Relaxed structures: Cu6Hg3As4S12

A uniaxial stress strained Cu6Hg3As4S12 along [0001]. Positive strain is tensile. The atoms and the rest of the lattice relaxed, so that the only stress is the imposed one.

Cu6Hg3As4S12 (R3), -1.5% uniaxial strain along [0001], relaxed in PBEsol:
{"group": "R3", "cell": {"a": 13.689, "c": 9.11}, "sites": [["As", "3a", 0, 0, 0.0037], ["As", "9b", 0.0523, 0.8844, 0.311], ["Cu", "9b", 0.1056, 0.7379, 0.6366], ["Cu", "9b", 0.1539, 0.0508, 0.6318], ["Hg", "9b", 0.0286, 0.4403, 0.6396], ["S", "9b", 0.0096, 0.4429, 0.9196], ["S", "9b", 0.0635, 0.8705, 0.5585], ["S", "9b", 0.0945, 0.7245, 0.8839], ["S", "9b", 0.1671, 0.0585, 0.8803]]}

Cu6Hg3As4S12 (R3), +1.5% uniaxial strain along [0001], relaxed in PBEsol:
{"group": "R3", "cell": {"a": 13.575, "c": 9.387}, "sites": [["As", "3a", 0, 0, 0.995], ["As", "9b", 0.0516, 0.8853, 0.3147], ["Cu", "9b", 0.1042, 0.7354, 0.638], ["Cu", "9b", 0.1542, 0.051, 0.6336], ["Hg", "9b", 0.031, 0.4425, 0.6469], ["S", "9b", 0.011, 0.4429, 0.9181], ["S", "9b", 0.0638, 0.87, 0.5562], ["S", "9b", 0.0965, 0.725, 0.8806], ["S", "9b", 0.168, 0.0592, 0.8761]]}

Cu6Hg3As4S12 (R3), +3% uniaxial strain along [0001], relaxed in PBEsol:
{"group": "R3", "cell": {"a": 13.521, "c": 9.526}, "sites": [["As", "3a", 0, 0, 0.9903], ["As", "9b", 0.0511, 0.8854, 0.3162], ["Cu", "9b", 0.1038, 0.7346, 0.6388], ["Cu", "9b", 0.1546, 0.0513, 0.6342], ["Hg", "9b", 0.0321, 0.4436, 0.6504], ["S", "9b", 0.0117, 0.4429, 0.9174], ["S", "9b", 0.064, 0.8698, 0.5551], ["S", "9b", 0.0972, 0.7254, 0.8795], ["S", "9b", 0.1686, 0.0594, 0.874]]}

Cu6Hg3As4S12 (R3), +3% uniaxial strain along [0001], other dimensions held, relaxed in PBEsol:
{"group": "R3", "cell": {"a": 13.632, "c": 9.526}, "sites": [["As", "3a", 0, 0, 0.9893], ["As", "9b", 0.0513, 0.8839, 0.3167], ["Cu", "9b", 0.1045, 0.7358, 0.6389], ["Cu", "9b", 0.1562, 0.0517, 0.6336], ["Hg", "9b", 0.0314, 0.4438, 0.6483], ["S", "9b", 0.0123, 0.443, 0.9173], ["S", "9b", 0.0636, 0.8701, 0.5564], ["S", "9b", 0.0958, 0.7248, 0.8806], ["S", "9b", 0.1687, 0.0593, 0.8744]]}
